Crystal record: KLi2LuSb2 (P-3m1)

The starting structure is a calculated one, made by putting other elements into a structure from the Materials Project or the Crystallography Open Database and relaxing it with the learned potential PET-OMat.

Structure relaxed by HSE06 in our DFT code. Also run on that structure: r2SCAN+rVV10+SOC (our DFT code). Relaxed separately: r2SCAN (our DFT code) and the machine-learned potential PET-OMAD-S.

Computing times, on virtual CPUs of a shared AMD EPYC server
Method | k-points | One run
HSE06 (our DFT code) | 7×7×3 | 47 s on 2 CPUs
r2SCAN (our DFT code) | 7×7×3 | 28 s on 1 CPU
rMS-RPBEl (VASP) | 7×7×3 | not given
r2SCAN+rVV10+SOC (our DFT code) | 7×7×3 | 48 s on 2 CPUs
HSEsol (our DFT code) | 4×4×2 | 33 s on 1 CPU
PET-OMAD-S | n/a | under 1 s on 1 CPU
One run is the wall time to compute the 6-atom cell from scratch, at fixed geometry with those k-points, plus any analysis of its bands, orbitals and charges, which differs between methods. Semilocal runs correct the energies, forces and stresses of HSEsol (our DFT code) for a coarse k-mesh, and a single run's time leaves them out.

Property | Method and value
Band gap (eV) | HSE06 gives 1.18, r2SCAN gives 0.96, r2SCAN+rVV10+SOC gives 0.72
Formation energy (eV/atom) | HSE06 gives −0.858, r2SCAN gives −0.876, PET-OMAD-S gives −0.697
Volume per atom (Å³) | HSE06 gives 26.85, r2SCAN gives 26.73, PET-OMAD-S gives 26.25
Bulk modulus (GPa) | PET-OMAD-S gives 25
Harmonic-mean electron mass (m_e) | r2SCAN+rVV10+SOC gives 0.569
Harmonic-mean hole mass (m_e) | r2SCAN gives 0.43, r2SCAN+rVV10+SOC gives 0.18
Shear modulus (GPa) | PET-OMAD-S gives 19

In HSE06 the gap is indirect.

At 0 K, PBEsol in our DFT code finds no imaginary vibration at the zone centre.

data_KLi2LuSb2
_symmetry_space_group_name_H-M 'P-3m1'
_symmetry_Int_Tables_number 164
_cell_length_a 4.63
_cell_length_b 4.63
_cell_length_c 8.678
_cell_angle_alpha 90
_cell_angle_beta 90
_cell_angle_gamma 120
loop_
_atom_site_label
_atom_site_fract_x
_atom_site_fract_y
_atom_site_fract_z
Li1 0.3333 0.6667 0.2926
K1 0 0 0
Sb1 0.6667 0.3333 0.3022
Lu1 0 0 0.5